Computed properties of PbOsPAs (P3m1)

This crystal was modelled from PbRuPAs (P3m1; itself made from InP by substitution) by replacing Ru by Os.

We optimised the atoms and lattice with plane-wave PBEsol in GPAW, keeping the symmetry.

Computing times, on virtual CPUs of a shared server
Method | k-points | One run
PBEsol (GPAW) | 12×12×5 | 89 s on 2 CPUs
revTPSS (VASP) | 12×12×5 | not given
One run is the wall time to compute the 4-atom cell from scratch, at fixed geometry with those k-points, plus any analysis of its bands, orbitals and charges, which differs between methods.

A machine-learned potential finds that this structure, once disturbed, distorts and gains at least 154 meV per atom. The density of states is a broadened average over interpolated bands, and can be 20% or more from the value at the Fermi level itself. The formation energy's elemental references include orthorhombic P. The Fermi velocity is from interpolated bands, which at times puts it 10 to 20% too low.

Property | PBEsol
Formation energy (eV/atom) | 0.259
Volume per atom (Å³) | 23.59
Density of states at E_F (states/eV per atom) | 0.62
Mean Fermi velocity (10⁵ m/s) | 4.7

It has no band gap in PBEsol. The machine-learned potential MACE-MPA-0 has no result, as it relaxes the crystal to another structure.

At 0 K, local-orbital PBE in the program CP2K finds almost no stiffness against one strain. In PBEsol it is unstable against its elements.

The crystal is trigonal (P3m1). Its primitive cell in JSON:
{"lattice_angstrom": [[3.6601, 0.0, 0.0], [-1.83, 3.1697, 0.0], [0.0, 0.0, 8.1324]], "species": ["P", "As", "Os", "Pb"], "fractional": [[0.0, 0.0, 0.9194], [0.6667, 0.3333, 0.2935], [0.6667, 0.3333, 0.0039], [0.0, 0.0, 0.5332]]}